Relaxed structures: Sc2MoO6

One point defect at a time was put into Sc2MoO6: Sc vacancy; Mo vacancy; Sc-on-Mo antisite. The perfect cell has 36 atoms. Its lattice was held, and the atoms relaxed.

Sc2MoO6 (P42/mnm), relaxed in r2SCAN:
{"group": "P4_2/mnm", "cell": {"a": 4.753, "c": 9.308}, "sites": [["Mo", "2a", 0, 0, 0], ["O", "4f", 0.2126, 0.7874, 0.5], ["O", "8j", 0.1898, 0.8102, 0.1529], ["Sc", "4e", 0, 0, 0.3333]]}

A neutral Sc vacancy in Sc2MoO6 (P42/mnm), 36-atom cell, spin-polarized, relaxed in r2SCAN:
35
Lattice="-4.7525 4.7525 0 -4.7525 -4.7525 0 4.7525 0 9.3077" pbc="T T T"
Mo -4.729 -0.024 0.009
Mo -4.639 4.639 0.22
O -3.823 -0.929 1.445
O -0.846 0.846 1.362
O -5.633 0.881 1.425
Sc -2.252 2.252 1.436
O -3.718 3.718 1.368
Sc -2.361 -2.392 1.556
Sc -4.705 -0.047 3.112
O -3.255 -3.282 3.232
O -6.238 -1.469 3.194
O -1.471 -1.497 3.232
O -3.284 1.486 3.194
Mo -2.313 -2.44 4.496
Mo -2.628 2.628 4.455
O -3.75 -1.002 4.627
O 0.912 -0.912 4.646
O -5.722 0.969 4.656
O -1.321 1.321 5.221
O -3.351 1.552 6.034
O -1.552 3.351 6.034
O -1.456 -1.446 6.072
O 1.446 1.456 6.072
Sc -4.657 -0.096 6.182
Sc -0.026 0.026 6.259
Sc -2.426 -2.327 7.63
O -0.917 -3.836 7.84
Sc -2.366 2.366 7.753
O -3.854 -0.898 7.856
O 0.914 -0.914 7.868
O -0.904 0.903 7.961
O -1.303 -1.414 9.284
O -3.386 1.344 9.26
O 1.414 1.303 9.284
O -1.344 3.386 9.26

A neutral Sc vacancy in Sc2MoO6 (P42/mnm), 36-atom cell, spin-polarized, relaxed in PBEsol:
35
Lattice="-4.741 4.741 0 -4.741 -4.741 0 4.741 0 9.2625" pbc="T T T"
Mo -4.705 -0.036 0.027
Mo -4.694 4.694 0.132
O -0.891 0.891 1.312
O -3.743 3.743 1.278
O -5.618 0.877 1.439
Sc -2.343 -2.398 1.536
O -3.813 -0.928 1.455
Sc -2.306 2.306 1.458
Sc -4.721 -0.02 3.121
O -3.252 -3.284 3.199
O -6.224 -1.459 3.185
O -1.457 -1.489 3.199
O -3.282 1.483 3.185
Mo -2.347 -2.394 4.457
Mo -2.606 2.606 4.472
O -3.734 -1.007 4.618
O 0.917 -0.917 4.659
O -5.725 0.984 4.653
O -1.281 1.281 5.158
O -1.448 -1.441 6.04
O 1.441 1.448 6.04
O -3.334 1.526 6.002
O -1.526 3.334 6.002
Sc -4.681 -0.06 6.228
Sc -0.032 0.031 6.239
Sc -2.33 -2.411 7.604
Sc -2.351 2.351 7.698
O -0.87 -3.871 7.788
O -3.79 -0.951 7.807
O 0.917 -0.917 7.842
O -0.903 0.903 7.93
O -1.304 -1.401 9.248
O 1.401 1.304 9.248
O -3.346 1.354 9.216
O -1.354 3.346 9.216

A neutral Mo vacancy in Sc2MoO6 (P42/mnm), 36-atom cell, spin-polarized, relaxed in r2SCAN:
35
Lattice="-4.7525 4.7525 0 -4.7525 -4.7525 0 4.7525 0 9.3077" pbc="T T T"
O -6.039 -1.244 0.01
Mo -4.505 0.003 0.01
O -0.589 0.487 0.01
O -3.459 1.59 0.01
O -6.653 2.588 0.01
O -1.062 1.018 1.159
O -3.685 -0.996 1.363
O -5.477 0.827 1.517
Sc -2.471 2.817 1.539
O -8.132 -0.173 1.683
Sc -2.463 -2.967 1.782
Sc -4.483 -0.06 3.127
Sc -0.018 0.001 3.087
O -3.189 1.564 3.099
O -1.484 -1.56 3.199
O -6.044 -1.513 3.226
O -3.537 -3.094 3.52
O 1.118 -0.873 4.514
O -5.824 0.957 4.571
Mo -2.269 2.391 4.602
Mo -2.269 -2.362 4.725
O -3.634 -0.873 4.813
O -1.071 0.957 4.756
O -3.537 1.658 5.808
O -1.292 -1.513 6.101
O -1.484 3.193 6.128
Sc 0.27 -0.06 6.2
Sc -4.77 0.001 6.24
O 1.563 1.564 6.228
Sc -2.463 1.786 7.545
O -3.38 -0.173 7.644
Sc -2.471 -1.936 7.788
O -0.725 0.827 7.81
O 1.068 -0.996 7.964
O -1.062 -3.735 8.168

A neutral Mo vacancy in Sc2MoO6 (P42/mnm), 36-atom cell, spin-polarized, relaxed in PBEsol (doubtful):
35
Lattice="-4.741 4.741 0 -4.741 -4.741 0 4.741 0 9.2625" pbc="T T T"
O -6.011 -1.267 0.01
Mo -4.474 0.022 0.01
O -0.657 0.438 0.01
O -3.423 1.601 0.01
O -6.737 2.513 0.01
O -1.085 0.995 1.141
O -3.67 -0.975 1.368
O -5.453 0.823 1.503
Sc -2.462 2.841 1.538
Sc -2.445 -2.942 1.749
O -8.122 -0.157 1.668
Sc -4.467 -0.06 3.104
Sc -0.009 -0.006 3.09
O -3.175 1.564 3.072
O -1.47 -1.55 3.182
O -6.02 -1.505 3.206
O -3.533 -3.088 3.514
O 1.124 -0.865 4.493
O -5.797 0.95 4.544
Mo -2.264 2.375 4.585
Mo -2.264 -2.366 4.696
O -1.056 0.95 4.738
O -3.617 -0.865 4.789
O -3.533 1.653 5.768
O -1.279 -1.505 6.076
O -1.47 3.191 6.1
Sc 0.274 -0.06 6.178
Sc -4.75 -0.006 6.192
O 1.566 1.564 6.21
Sc -2.445 1.799 7.532
O -3.381 -0.157 7.613
Sc -2.462 -1.9 7.744
O -0.712 0.823 7.779
O 1.072 -0.975 7.914
O -1.085 -3.746 8.141

A neutral Sc-on-Mo antisite in Sc2MoO6 (P42/mnm), 36-atom cell, spin-polarized, relaxed in r2SCAN:
{"group": "Immm", "cell": {"a": 6.721, "b": 6.721, "c": 18.615}, "sites": [["Mo", "2c", 0, 0, 0.5], ["Mo", "4j", 0, 0.5, 0.2505], ["O", "4g", 0, 0.3045, 0], ["O", "4h", 0, 0.2852, 0.5], ["O", "8l", 0, 0.3087, 0.3254], ["O", "8l", 0, 0.3089, 0.1747], ["O", "8m", 0.1909, 0, 0.4239], ["O", "8m", 0.1987, 0, 0.085], ["O", "8m", 0.2143, 0, 0.2527], ["Sc", "2a", 0, 0, 0], ["Sc", "4i", 0, 0, 0.1661], ["Sc", "4i", 0, 0, 0.3337], ["Sc", "4j", 0, 0.5, 0.0854], ["Sc", "4j", 0, 0.5, 0.4164]]}

A neutral Sc-on-Mo antisite in Sc2MoO6 (P42/mnm), 36-atom cell, spin-polarized, relaxed in PBEsol (doubtful):
{"group": "Immm", "cell": {"a": 6.705, "b": 6.705, "c": 18.525}, "sites": [["Mo", "2c", 0, 0, 0.5], ["Mo", "4j", 0, 0.5, 0.2492], ["O", "4g", 0, 0.3045, 0], ["O", "4h", 0, 0.2863, 0.5], ["O", "8l", 0, 0.3081, 0.3253], ["O", "8l", 0, 0.3085, 0.1746], ["O", "8m", 0.19, 0, 0.4236], ["O", "8m", 0.1993, 0, 0.0851], ["O", "8m", 0.2134, 0, 0.2524], ["Sc", "2a", 0, 0, 0], ["Sc", "4i", 0, 0, 0.1655], ["Sc", "4i", 0, 0, 0.3341], ["Sc", "4j", 0, 0.5, 0.0826], ["Sc", "4j", 0, 0.5, 0.4159]]}
